Relaxed structures from a DFT study of interstitial Cu in Al2O3 (R-3c)

They can include metastable forms and reference structures, such as a clean host or a free molecule. Learned potentials proposed many of the starting structures, and made any amorphous part.

A periodic cell (Al32CuO48, charge -3), relaxed in DD-RSH-CAM:
81
Lattice="-4.7595 -8.2436 0 -9.5189 0 0 -4.7595 -2.7479 -8.6638" pbc="T T T"
Al -14.304 -8.254 -8.35
Al -11.896 -4.124 -8.417
Al -9.499 -8.259 -8.287
Al -7.027 -4.059 -8.171
O -11.266 -10.557 -7.806
O -6.243 -5.783 -7.826
O -15.954 -8.41 -7.569
O -11.176 -8.211 -7.574
O -8.802 -6.751 -7.579
O -13.539 -6.713 -7.585
O -10.968 -5.455 -7.558
O -13.559 -4.22 -7.623
O -8.786 -4.202 -7.574
O -11.176 -2.66 -7.557
O -13.489 -9.562 -7.458
O -8.577 -9.645 -7.497
Al -7.175 -6.933 -6.701
Al -11.923 -6.808 -6.71
Al -4.857 -2.782 -6.667
Al -9.543 -2.72 -6.696
Al -14.413 -5.461 -6.488
O -6.235 -4.036 -6.504
Al -11.946 -9.527 -6.402
Al -9.561 -5.492 -6.269
Al -16.659 -9.618 -6.215
O -15.17 -6.942 -5.551
O -10.282 -9.687 -5.452
O -7.966 -5.66 -5.497
O -15.014 -9.73 -5.359
O -7.881 -8.15 -5.446
O -12.629 -8.105 -5.4
O -10.435 -6.867 -5.407
O -12.554 -5.612 -5.386
O -10.232 -4.001 -5.391
O -8.096 -2.684 -5.404
O -12.71 -2.686 -5.338
Al -7.091 -4.125 -4.94
Al -14.293 -8.231 -4.582
Al -9.467 -8.203 -4.583
Al -11.889 -4.092 -4.536
Cu -5.116 -4.932 -4.335
Al -11.869 -6.855 -4.092
Al -9.474 -2.751 -4.055
Al -4.756 -2.684 -4.058
Al -7.032 -6.595 -3.891
O -8.805 -6.933 -3.26
O -4.022 -1.213 -3.256
O -10.955 -8.228 -3.242
O -6.155 -8.23 -3.242
O -13.492 -6.997 -3.206
O -11.146 -5.38 -3.245
O -8.58 -4.13 -3.207
O -11.112 -2.825 -3.203
O -8.753 -1.262 -3.211
O -3.72 -4.084 -3.123
O -6.367 -2.788 -3.118
Al -9.535 -5.471 -2.362
Al -7.095 -1.357 -2.377
Al -2.37 -1.338 -2.354
O -6.62 -5.89 -2.294
Al -4.742 -5.58 -2.171
Al -7.125 -4.123 -1.969
Al -14.207 -8.29 -1.917
Al -9.515 -8.208 -1.937
Al -11.895 -4.087 -1.882
O -7.865 -8.282 -1.186
O -12.57 -8.382 -1.068
O -10.287 -6.779 -1.074
O -10.267 -4.245 -1.138
O -7.855 -2.637 -1.066
O -3.113 -2.584 -1.103
O -12.761 -5.475 -1.01
O -5.442 -4.215 -1.029
O -10.426 -1.355 -1.049
O -5.651 -1.348 -1.049
O -5.186 -6.861 -0.903
O -8.245 -5.414 -0.917
Al -7.028 -6.763 -0.61
Al -9.527 -2.801 -0.335
Al -11.894 -6.886 -0.191
Al -4.704 -2.72 -0.243

A periodic cell (Al32CuO48, net moment 1 μB), relaxed in HSE06:
81
Lattice="-4.7595 -8.2436 0 -9.5189 0 0 -4.7595 -2.7479 -8.6638" pbc="T T T"
Al -9.527 -8.257 -8.437
Al -11.905 -4.117 -8.438
Al -7.132 -4.126 -8.437
Al -14.274 -8.237 -8.27
O -13.347 -9.618 -7.564
O -8.6 -9.624 -7.589
O -15.933 -8.367 -7.557
O -11.167 -8.36 -7.577
O -8.78 -6.759 -7.628
O -13.551 -6.745 -7.555
O -10.981 -5.511 -7.628
O -6.215 -5.493 -7.581
O -13.552 -4.23 -7.589
O -8.799 -4.228 -7.627
O -11.177 -2.64 -7.577
O -6.404 -2.638 -7.595
Al -11.897 -6.866 -6.737
Al -7.14 -6.876 -6.743
Al -9.512 -2.749 -6.747
Al -4.76 -2.749 -6.748
Al -9.52 -5.501 -6.451
Al -16.661 -9.633 -6.256
Al -11.884 -9.611 -6.262
Al -14.286 -5.488 -6.258
O -7.859 -8.138 -5.455
O -10.428 -6.898 -5.473
O -7.841 -5.581 -5.485
O -10.286 -4.005 -5.488
O -8.059 -2.733 -5.469
O -15.004 -9.728 -5.417
O -10.236 -9.731 -5.433
O -12.629 -8.13 -5.419
O -15.2 -6.871 -5.417
O -12.634 -5.614 -5.448
O -5.487 -4.004 -5.431
O -12.823 -2.757 -5.425
Al -9.486 -8.279 -4.573
Al -14.28 -8.238 -4.571
Al -11.944 -4.136 -4.565
Al -7.117 -4.058 -4.576
Cu -9.48 -5.43 -4.157
Al -11.945 -6.896 -4.082
Al -7.103 -6.895 -4.082
Al -9.516 -2.683 -4.088
Al -4.75 -2.749 -4.103
O -6.194 -8.276 -3.261
O -10.965 -8.238 -3.258
O -13.593 -6.984 -3.258
O -6.431 -5.378 -3.254
O -8.43 -3.83 -3.253
O -11.163 -2.881 -3.256
O -8.774 -1.213 -3.262
O -8.654 -7.235 -3.23
O -11.45 -5.402 -3.216
O -3.899 -4.098 -3.246
O -6.332 -2.809 -3.247
O -4.016 -1.341 -3.244
Al -4.776 -5.494 -2.421
Al -7.131 -1.374 -2.426
Al -2.372 -1.39 -2.422
Al -9.554 -5.538 -2.058
Al -9.494 -8.295 -1.943
Al -14.279 -8.245 -1.934
Al -11.942 -4.134 -1.934
Al -7.139 -4.097 -1.944
O -12.628 -8.353 -1.09
O -7.856 -8.38 -1.065
O -5.503 -6.765 -1.093
O -12.846 -5.505 -1.059
O -5.5 -4.248 -1.097
O -7.864 -2.624 -1.066
O -3.102 -2.646 -1.094
O -10.435 -1.388 -1.095
O -5.688 -1.375 -1.092
O -10.243 -6.827 -1.008
O -8.048 -5.47 -1.006
O -10.295 -4.241 -1.002
Al -4.763 -2.757 -0.329
Al -11.918 -6.883 -0.228
Al -7.132 -6.887 -0.235
Al -9.516 -2.736 -0.234

A periodic cell (Al32CuO48, net moment 1 μB), relaxed in DD-RSH-CAM:
81
Lattice="-4.7595 -8.2436 0 -9.5189 0 0 -4.7595 -2.7479 -8.6638" pbc="T T T"
Al -9.525 -8.256 -8.438
Al -11.901 -4.118 -8.442
Al -7.134 -4.126 -8.442
Al -14.271 -8.231 -8.244
O -13.345 -9.615 -7.56
O -8.596 -9.625 -7.59
O -15.929 -8.369 -7.55
O -11.165 -8.357 -7.573
O -8.783 -6.753 -7.625
O -10.975 -5.507 -7.625
O -6.214 -5.492 -7.579
O -13.551 -4.23 -7.591
O -8.796 -4.23 -7.625
O -11.178 -2.638 -7.574
O -6.405 -2.634 -7.598
O -13.55 -6.74 -7.547
Al -11.89 -6.858 -6.73
Al -7.141 -6.877 -6.74
Al -9.508 -2.751 -6.743
Al -4.76 -2.748 -6.747
Al -9.512 -5.494 -6.448
Al -16.658 -9.633 -6.257
Al -11.882 -9.604 -6.265
Al -14.286 -5.487 -6.258
O -7.858 -8.14 -5.461
O -10.426 -6.888 -5.465
O -7.844 -5.586 -5.475
O -10.272 -4.004 -5.475
O -8.056 -2.725 -5.48
O -15.002 -9.73 -5.414
O -10.234 -9.734 -5.436
O -12.627 -8.125 -5.414
O -15.203 -6.871 -5.415
O -12.633 -5.612 -5.449
O -5.484 -4.002 -5.433
O -12.826 -2.755 -5.424
Al -9.486 -8.28 -4.581
Al -14.282 -8.238 -4.565
Al -11.948 -4.133 -4.567
Al -7.119 -4.056 -4.592
Al -11.953 -6.896 -4.078
Al -7.101 -6.898 -4.083
Cu -9.499 -5.444 -4.147
Al -9.513 -2.68 -4.092
Al -4.751 -2.75 -4.101
O -6.189 -8.282 -3.261
O -10.965 -8.239 -3.262
O -8.654 -7.24 -3.255
O -13.596 -6.986 -3.255
O -6.432 -5.379 -3.254
O -8.423 -3.836 -3.292
O -11.162 -2.882 -3.259
O -6.334 -2.808 -3.252
O -8.775 -1.212 -3.261
O -11.454 -5.393 -3.23
O -3.9 -4.099 -3.246
O -4.017 -1.34 -3.245
Al -4.781 -5.493 -2.419
Al -7.128 -1.376 -2.428
Al -2.371 -1.392 -2.423
Al -9.491 -8.295 -1.955
Al -9.558 -5.538 -2.022
Al -7.145 -4.1 -1.959
Al -14.278 -8.246 -1.935
Al -11.945 -4.137 -1.94
O -12.627 -8.359 -1.089
O -7.854 -8.38 -1.068
O -5.502 -6.765 -1.091
O -12.848 -5.506 -1.06
O -5.501 -4.25 -1.099
O -7.868 -2.628 -1.074
O -3.105 -2.648 -1.097
O -10.438 -1.389 -1.097
O -5.688 -1.376 -1.096
O -10.246 -6.831 -1.007
O -8.056 -5.47 -0.998
O -10.296 -4.248 -0.987
Al -4.767 -2.758 -0.33
Al -11.917 -6.887 -0.226
Al -7.132 -6.888 -0.232
Al -9.517 -2.735 -0.23

A periodic cell (Al32CuO48, charge -2, atomic moments summing to 0.7 μB), relaxed in r2SCAN:
81
Lattice="-4.7595 -8.2436 0 -9.5189 0 0 -4.7595 -2.7479 -8.6638" pbc="T T T"
Al -14.297 -8.228 -8.422
Al -11.886 -4.137 -8.384
Al -9.545 -8.231 -8.337
Al -7.015 -4.08 -8.202
O -6.253 -5.831 -7.816
O -11.186 -10.558 -7.749
O -13.41 -9.566 -7.572
O -15.939 -8.431 -7.566
O -11.193 -8.219 -7.556
O -13.526 -6.762 -7.574
O -8.801 -6.757 -7.551
O -10.935 -5.465 -7.552
O -13.541 -4.238 -7.612
O -8.611 -9.624 -7.539
O -8.752 -4.209 -7.534
O -11.189 -2.655 -7.531
Al -7.179 -6.975 -6.732
Al -11.9 -6.799 -6.693
Al -4.833 -2.758 -6.744
Al -9.526 -2.715 -6.717
Al -14.444 -5.518 -6.466
O -6.178 -4.033 -6.536
Al -11.913 -9.517 -6.331
Al -16.681 -9.659 -6.21
Al -9.528 -5.503 -6.223
O -15.302 -7.062 -5.453
O -15.028 -9.748 -5.374
O -10.293 -9.728 -5.409
O -7.915 -8.189 -5.4
O -12.638 -8.106 -5.386
O -10.376 -6.908 -5.387
O -7.89 -5.664 -5.401
O -12.382 -5.61 -5.388
O -10.21 -3.995 -5.38
O -12.851 -2.76 -5.392
O -8.094 -2.633 -5.434
Al -7.063 -4.053 -5
Al -14.28 -8.258 -4.552
Al -9.518 -8.259 -4.543
Al -11.892 -4.091 -4.54
Cu -5.092 -4.852 -4.416
Al -7.127 -6.868 -4.058
Al -11.865 -6.834 -4.076
Al -9.481 -2.753 -4.064
Al -4.884 -2.674 -3.982
O -8.549 -4.101 -3.253
O -6.211 -8.262 -3.199
O -10.974 -8.209 -3.208
O -13.514 -6.987 -3.196
O -8.782 -6.975 -3.231
O -11.126 -5.376 -3.202
O -11.136 -2.832 -3.21
O -8.794 -1.248 -3.206
O -4.033 -1.231 -3.22
O -3.739 -4.099 -3.094
O -6.403 -5.564 -2.986
O -6.367 -2.69 -2.979
Al -9.471 -5.469 -2.421
Al -2.398 -1.369 -2.324
Al -7.163 -1.288 -2.32
Al -4.694 -5.525 -2.222
Al -7.097 -4.076 -2.005
Al -14.294 -8.236 -1.899
Al -9.519 -8.217 -1.892
Al -11.856 -4.11 -1.873
O -7.873 -8.315 -1.1
O -10.25 -6.752 -1.058
O -8.071 -5.446 -1.077
O -10.191 -4.256 -1.13
O -3.107 -2.611 -1.075
O -12.634 -8.335 -1.047
O -5.42 -6.748 -1.022
O -12.772 -5.488 -1.003
O -5.458 -4.221 -1.025
O -7.862 -2.623 -1.041
O -10.436 -1.355 -1.015
O -5.659 -1.295 -0.972
Al -7.159 -6.806 -0.336
Al -9.501 -2.779 -0.302
Al -11.89 -6.879 -0.188
Al -4.719 -2.712 -0.218
